Monoclinic Sc2Sb2SeS5 from first principles

This crystal was modelled from ScSbSe3 (P21/m) by replacing 83.3% of the Se by S in an ordered pattern.

Structure relaxed by HSE06+D3 in the program VASP. Relaxed separately: r2SCAN+D3(BJ) (our DFT code) and the machine-learned potential PET-OMat-S+D3(BJ).

Computing times, on virtual CPUs of a shared AMD EPYC server
Method | k-points | One run
HSE06+D3 (VASP) | 3×4×2 | not given
r2SCAN+D3(BJ) (our DFT code) | 4×7×3 | 94 s on 1 CPU
r2SCAN+rVV10 (our DFT code) | 4×7×3 | 50 s on 1 CPU
RS-DDH+SOC (our DFT code) | 2×4×2 | 6.1 min on 2 CPUs
PET-OMat-S+D3(BJ) | n/a | under 1 s on 1 CPU
One run is the wall time to compute the 10-atom cell from scratch, at fixed geometry with those k-points, plus any analysis of its bands, orbitals and charges, which differs between methods. One run of RS-DDH+SOC (our DFT code) leaves out the run for its permittivity. Semilocal runs correct the energies, forces and stresses of HSE06+D3 (VASP) for a coarse k-mesh, and a single run's time leaves them out.

Spin-orbit coupling is left out of the properties listed below, though the crystal holds Sb. The formation energy's elemental references include the S8 molecule. HSE06+D3 (VASP): In tests on layered crystals, this functional mostly had a layer's own lattice within 1%, but put the layers 2 to 3% too far apart. The HSE06+D3 k-mesh is coarse, which can put its gap about 0.05 eV off.

Band gap (eV): HSE06+D3 gives 1.36, r2SCAN+D3(BJ) gives 0.93
Formation energy (eV/atom): r2SCAN+D3(BJ) gives −1.270, PET-OMat-S+D3(BJ) gives −1.151
Volume per atom (Å³): HSE06+D3 gives 23.99, r2SCAN+D3(BJ) gives 23.63, PET-OMat-S+D3(BJ) gives 23.03
Bulk modulus (GPa): PET-OMat-S+D3(BJ) gives 38

In HSE06+D3 the gap is indirect; the conduction edge is mainly Sc d and Sb p. Local-orbital LDA in the program SIESTA disagrees on the band gap, giving 0.53 eV.

At 0 K, rVV10 in our DFT code finds no imaginary vibration at the zone centre.

The crystal is monoclinic, Pm (No. 6), with a = 6.838 Å, b = 3.755 Å, c = 9.344 Å, β = 90.6°. Its sites are Sc 1a (0.069, 0, 0.675), 1b (0.929, 1/2, 0.333); Se 1a (0.092, 0, 0.163); S 1b (0.904, 1/2, 0.821), 1a (0.407, 0, 0.827), 1b (0.598, 1/2, 0.176), 1a (0.788, 0, 0.491), 1b (0.212, 1/2, 0.514); Sb 1a (0.420, 0, 0.306), 1b (0.581, 1/2, 0.694).